Tetragonal HgVF4 from first principles

The starting structure is that of LiVF4 (I41md), with Li replaced by Hg.

VASP relaxed the atoms and the lattice in PBE+U, with PBE PAW potentials (F, V_pv, Hg), a 520 eV cutoff, Gaussian smearing of 0.05 eV, U = 3.25 eV on V d and 5×5×5 k-points along the computed cell's own vectors. r2SCAN was run once at that geometry, with no U, from the same starting spins. The spins are collinear and spin–orbit coupling is left out, so no moment has an orbital part. An atom's moment is the part within a sphere round it, so the atoms' moments needn't add up to the cell's. In a test, such moments on V to Ni lay typically 0.2 to 0.4 μB from measured ordered moments. In a test, a search of spin orders like the one below ended with antiparallel spins for three in four known antiferromagnets, and with parallel ones for seven in eight ferromagnets.

Computing times, on virtual CPUs of a shared server
Method | k-points | Work | Runs | Total CPU time
PBE+U (VASP) | 5×5×5 | 1 cell of 12 atoms, relaxed | 14 | 4.3 h
r2SCAN (VASP) | 5×5×5 | 1 cell of 12 atoms, fixed geometry | 1 | 53 min
A total includes any relaxation, mostly from another method's geometry, and further runs for band edges, spin states, other properties or references, whose cells and meshes can differ.

A machine-learned potential finds that the relaxed structure, once disturbed, distorts and gains about 153 meV per atom or more. The PBE+U formation energy is against the pure elements, each relaxed by the same method but with no U on V. It includes the fitted corrections of Wang et al. (2021) that the Materials Project uses: −0.462 eV for each F and −1.700 eV for each V. In a test on known compounds, such values lay typically 0.05 eV per atom from measured enthalpies, and over 0.18 in one case of ten. It doesn't show whether the crystal is stable against other compounds.

The crystal is tetragonal (I41md). Its 12-atom cell in POSCAR format:
HgVF4
1.0
-3.5862 3.5862 3.7639
3.5862 -3.5862 3.7639
3.5862 3.5862 -3.7639
F V Hg
8 2 2
Direct
0.8087 0.007 0.1983
0.8087 0.6104 0.8017
0.1857 0.0036 0.8178
0.1179 0.4357 0.6822
0.757 0.0587 0.6983
0.3604 0.0587 0.3017
0.7536 0.4357 0.3178
0.1857 0.3679 0.1822
0.7533 0.2533 0.5
0.0033 0.0033 0
0.2571 0.7571 0.5
0.5071 0.5071 0

Spin moments in μB, in the same order of atoms:
PBE+U: 0.01 0.01 −0.01 0.01 −0.01 −0.01 0.01 −0.01 1.94 −1.94 −0.21 0.21
r2SCAN: 0.00 0.00 0.01 −0.01 0.00 0.00 −0.01 0.01 1.93 −1.93 0.01 −0.01

Property | Method and value
Net spin moment of the 12-atom cell | PBE+U gives 0.00 μB, r2SCAN gives 0.00 μB
Formation energy | PBE+U gives −2.374 eV/atom
Volume | PBE+U gives 16.14 Å³ per atom

In PBE+U the state given has antiparallel spins that cancel, and a gap at the computed k-points. Its spins started with sizes of 3 μB on V. The crystal was first relaxed from a start with parallel spins, and two other patterns of signs were then tried at that geometry. The lower lay 10 meV per atom of V below the first state, so it was relaxed in its turn and is the one given. The first had parallel spins, with a net moment of 4.27 μB for this cell. An order that wasn't tried may lie lower. The relaxation kept the symmetry of the atoms and their starting spins. Any distortions of under 0.02 Å were then averaged out.